Relaxed structures: CdZnSeTe

Films of CdZnSeTe with (11-20) faces were cut to different thicknesses. Each has the bulk's composition, and bare surfaces. Indices refer to the conventional cell of the ordered crystal (R3m). The in-plane lattice was held at the bulk's, and all atoms relaxed.

CdZnSeTe (R3m), relaxed in optB88-vdW (CP2K):
{"group": "R3m", "cell": {"a": 4.401, "c": 21.48}, "sites": [["Cd", "3a", 0, 0, 0.2462], ["Se", "3a", 0, 0, 0.8701], ["Te", "3a", 0, 0, 0.3798], ["Zn", "3a", 0, 0, 0.7539]]}

The (11-20) surface of CdZnSeTe (R3m), 4.3 Å film, relaxed in optB88-vdW (CP2K):
8
Lattice="7.5974 -0.0048 0 -2.5448 7.1853 0 0 0 15.1496" pbc="T T F"
Te -1.355 6.478 6.196
Se 3.498 2.764 6.27
Zn 1.498 1.717 7.24
Cd 3.929 5.2 7.245
Cd 5.202 1.607 7.905
Zn 0.226 5.31 7.909
Se 2.225 6.357 8.88
Te -0.083 2.885 8.954

The (11-20) surface of CdZnSeTe (R3m), 6.4 Å film, relaxed in r2SCAN (VASP):
12
Lattice="7.4932 0.0006 0 -2.5049 7.0725 0 0 0 17.2991" pbc="T T F"
Se 3.609 2.616 6.335
Te -1.157 6.241 6.314
Cd 3.869 5.136 6.908
Zn 1.526 1.658 6.966
Cd 4.706 1.867 8.65
Te -0.088 2.81 8.65
Zn -0.126 5.508 8.65
Se 2.243 6.256 8.65
Zn 1.526 1.658 10.334
Cd 3.869 5.136 10.391
Se 3.609 2.616 10.964
Te -1.157 6.241 10.986

The (11-20) surface of CdZnSeTe (R3m), 6.4 Å film, relaxed in PBEsol (VASP):
12
Lattice="7.4356 -0.0007 0 -2.4869 7.0217 0 0 0 17.2991" pbc="T T F"
Se 3.59 2.591 6.337
Te -1.143 6.192 6.321
Cd 3.848 5.091 6.937
Zn 1.509 1.649 6.983
Cd 4.656 1.858 8.65
Te -0.104 2.799 8.65
Zn -0.134 5.472 8.65
Se 2.223 6.215 8.65
Zn 1.509 1.649 10.316
Cd 3.848 5.091 10.362
Se 3.59 2.591 10.962
Te -1.143 6.192 10.978

The (11-20) surface of CdZnSeTe (R3m), 6.4 Å film, relaxed in optB88-vdW (CP2K):
12
Lattice="7.5974 -0.0048 0 -2.5448 7.1853 0 0 0 17.2991" pbc="T T F"
Se 3.67 2.623 6.286
Te -1.154 6.342 6.253
Zn 1.494 1.712 6.896
Cd 3.932 5.19 6.856
Cd 4.771 1.875 8.65
Te -0.101 2.883 8.65
Zn -0.144 5.647 8.65
Se 2.298 6.336 8.65
Zn 1.494 1.712 10.404
Cd 3.932 5.19 10.443
Se 3.67 2.623 11.014
Te -1.154 6.342 11.046
